Relaxed structures: Ga2Al3As5

In Ga2Al3As5, every As atom was replaced by P or Sb. Each began in the structure of Ga2Al3As5, and the atoms and the lattice relaxed within its symmetry.

Ga2Al3As5 (C2), relaxed in PBEsol (our DFT code):
{"group": "C2", "cell": {"a": 12.675, "b": 5.669, "c": 8.963, "beta": 134.99}, "sites": [["Al", "2a", 0, 0.2007, 0], ["Al", "4c", 0.1998, 0.1998, 0.5998], ["As", "2b", 0, 0.9491, 0.5], ["As", "4c", 0.0999, 0.4505, 0.3], ["As", "4c", 0.2, 0.9499, 0.0999], ["Ga", "4c", 0.1004, 0.6999, 0.8003]]}

Ga2Al3As5 (C2), relaxed in LDA (CP2K):
{"group": "C2", "cell": {"a": 12.581, "b": 5.628, "c": 8.897, "beta": 134.97}, "sites": [["Al", "2a", 0, 0.2008, 0], ["Al", "4c", 0.1998, 0.1998, 0.5999], ["As", "2b", 0, 0.9499, 0.5], ["As", "4c", 0.1002, 0.45, 0.3002], ["As", "4c", 0.1998, 0.9499, 0.1002], ["Ga", "4c", 0.1003, 0.6999, 0.8003]]}

Ga2Al3P5 (C2), relaxed in PBEsol (our DFT code):
{"group": "C2", "cell": {"a": 12.205, "b": 5.459, "c": 8.63, "beta": 134.99}, "sites": [["Al", "2a", 0, 0.2003, 0], ["Al", "4c", 0.1998, 0.1998, 0.5999], ["Ga", "4c", 0.1005, 0.7001, 0.8004], ["P", "2b", 0, 0.9486, 0.5], ["P", "4c", 0.0996, 0.4507, 0.2999], ["P", "4c", 0.2001, 0.9499, 0.0997]]}

Ga2Al3P5 (C2), relaxed in LDA (CP2K):
{"group": "C2", "cell": {"a": 12.115, "b": 5.419, "c": 8.567, "beta": 134.98}, "sites": [["Al", "2a", 0, 0.2005, 0], ["Al", "4c", 0.1998, 0.1999, 0.6], ["Ga", "4c", 0.1004, 0.7, 0.8003], ["P", "2b", 0, 0.9494, 0.5], ["P", "4c", 0.0999, 0.4503, 0.3001], ["P", "4c", 0.1999, 0.9499, 0.1]]}

Ga2Al3Sb5 (C2), relaxed in PBEsol (our DFT code):
{"group": "C2", "cell": {"a": 13.728, "b": 6.139, "c": 9.707, "beta": 135.0}, "sites": [["Al", "2a", 0, 0.2006, 0], ["Al", "4c", 0.1995, 0.1999, 0.5999], ["Ga", "4c", 0.1007, 0.6999, 0.8006], ["Sb", "2b", 0, 0.9467, 0.5], ["Sb", "4c", 0.0992, 0.4517, 0.2998], ["Sb", "4c", 0.2002, 0.9499, 0.099]]}

Ga2Al3Sb5 (C2), relaxed in LDA (CP2K):
{"group": "C2", "cell": {"a": 13.602, "b": 6.084, "c": 9.619, "beta": 134.99}, "sites": [["Al", "2a", 0, 0.2006, 0], ["Al", "4c", 0.1996, 0.1999, 0.6], ["Ga", "4c", 0.1006, 0.6999, 0.8005], ["Sb", "2b", 0, 0.9473, 0.5], ["Sb", "4c", 0.0994, 0.4514, 0.2998], ["Sb", "4c", 0.2001, 0.9499, 0.0992]]}

Ga2Al3P5 (C2), held on the lattice of Ga2Al3As5, relaxed in PBEsol (our DFT code):
{"group": "C2", "cell": {"a": 12.675, "b": 5.669, "c": 8.963, "beta": 134.99}, "sites": [["Al", "2a", 0, 0.2005, 0], ["Al", "4c", 0.1999, 0.1999, 0.6], ["Ga", "4c", 0.1003, 0.7, 0.8002], ["P", "2b", 0, 0.9496, 0.5], ["P", "4c", 0.1, 0.4502, 0.3], ["P", "4c", 0.2, 0.95, 0.1]]}

Ga2Al3P5 (C2), held on the lattice of Ga2Al3As5, relaxed in LDA (CP2K):
{"group": "C2", "cell": {"a": 12.581, "b": 5.628, "c": 8.897, "beta": 134.97}, "sites": [["Al", "2a", 0, 0.2006, 0], ["Al", "4c", 0.1999, 0.1999, 0.6], ["Ga", "4c", 0.1003, 0.6999, 0.8002], ["P", "2b", 0, 0.9498, 0.5], ["P", "4c", 0.1001, 0.45, 0.3001], ["P", "4c", 0.1999, 0.95, 0.1001]]}
